Relaxed structures: MgTe

One point defect at a time was put into MgTe: Te vacancy; F interstitial; He interstitial. The perfect cell has 28 atoms. Its lattice was held, and the atoms relaxed.

MgTe (R-3m), relaxed in rVV10:
{"group": "R-3m", "cell": {"a": 4.672, "c": 21.197}, "sites": [["Mg", "6c", 0, 0, 0.1165], ["Te", "6c", 0, 0, 0.2547]]}

A neutral Te vacancy in MgTe (R-3m), 28-atom cell, relaxed in r2SCAN+D3(BJ):
{"group": "R3", "cell": {"a": 12.228, "c": 21.315}, "sites": [["Mg", "3a", 0, 0, 0.113], ["Mg", "3a", 0, 0, 0.8853], ["Mg", "9b", 0.0496, 0.8093, 0.7842], ["Mg", "9b", 0.0535, 0.8132, 0.5519], ["Mg", "9b", 0.1426, 0.4245, 0.1183], ["Mg", "9b", 0.1689, 0.4614, 0.8809], ["Te", "3a", 0, 0, 0.7496], ["Te", "9b", 0.0504, 0.8127, 0.4156], ["Te", "9b", 0.0576, 0.8094, 0.9181], ["Te", "9b", 0.1398, 0.4162, 0.2521], ["Te", "9b", 0.144, 0.4298, 0.7446]]}

A neutral Te vacancy in MgTe (R-3m), 28-atom cell, relaxed in rVV10:
{"group": "R3", "cell": {"a": 12.361, "c": 21.197}, "sites": [["Mg", "3a", 0, 0, 0.1132], ["Mg", "3a", 0, 0, 0.8861], ["Mg", "9b", 0.0498, 0.8093, 0.7832], ["Mg", "9b", 0.0534, 0.8133, 0.5529], ["Mg", "9b", 0.1423, 0.4245, 0.1176], ["Mg", "9b", 0.17, 0.4627, 0.8823], ["Te", "3a", 0, 0, 0.7474], ["Te", "9b", 0.0501, 0.8127, 0.4136], ["Te", "9b", 0.0575, 0.8092, 0.9199], ["Te", "9b", 0.1397, 0.4162, 0.2542], ["Te", "9b", 0.1443, 0.4302, 0.7425]]}

A neutral F interstitial in MgTe (R-3m), 28-atom cell, spin-polarized, relaxed in r2SCAN+D3(BJ):
{"group": "R-3", "cell": {"a": 12.228, "c": 21.315}, "sites": [["F", "3a", 0, 0, 0], ["Mg", "6c", 0, 0, 0.0872], ["Mg", "18f", 0.0422, 0.8087, 0.5493], ["Mg", "18f", 0.0443, 0.8095, 0.7856], ["Te", "6c", 0, 0, 0.2474], ["Te", "18f", 0.0431, 0.8072, 0.4132], ["Te", "18f", 0.05, 0.7997, 0.9184]]}

A neutral F interstitial in MgTe (R-3m), 28-atom cell, spin-polarized, relaxed in rVV10:
{"group": "R-3", "cell": {"a": 12.361, "c": 21.197}, "sites": [["F", "3a", 0, 0, 0], ["Mg", "6c", 0, 0, 0.0885], ["Mg", "18f", 0.0421, 0.8087, 0.5503], ["Mg", "18f", 0.044, 0.8103, 0.7844], ["Te", "6c", 0, 0, 0.2521], ["Te", "18f", 0.0431, 0.8071, 0.4111], ["Te", "18f", 0.05, 0.7998, 0.9198]]}

A neutral He interstitial in MgTe (R-3m), 28-atom cell, relaxed in r2SCAN+D3(BJ):
{"group": "R-3", "cell": {"a": 12.228, "c": 21.315}, "sites": [["He", "3b", 0, 0, 0.5], ["Mg", "6c", 0, 0, 0.3796], ["Mg", "18f", 0.0469, 0.8095, 0.0489], ["Mg", "18f", 0.0474, 0.8091, 0.283], ["Te", "6c", 0, 0, 0.2456], ["Te", "18f", 0.0468, 0.8089, 0.4178], ["Te", "18f", 0.047, 0.8097, 0.9136]]}

A neutral He interstitial in MgTe (R-3m), 28-atom cell, relaxed in rVV10:
{"group": "R-3", "cell": {"a": 12.361, "c": 21.197}, "sites": [["He", "3b", 0, 0, 0.5], ["Mg", "6c", 0, 0, 0.3794], ["Mg", "18f", 0.0467, 0.8093, 0.0496], ["Mg", "18f", 0.0475, 0.8091, 0.2819], ["Te", "6c", 0, 0, 0.243], ["Te", "18f", 0.0467, 0.809, 0.4196], ["Te", "18f", 0.0468, 0.8096, 0.9115]]}
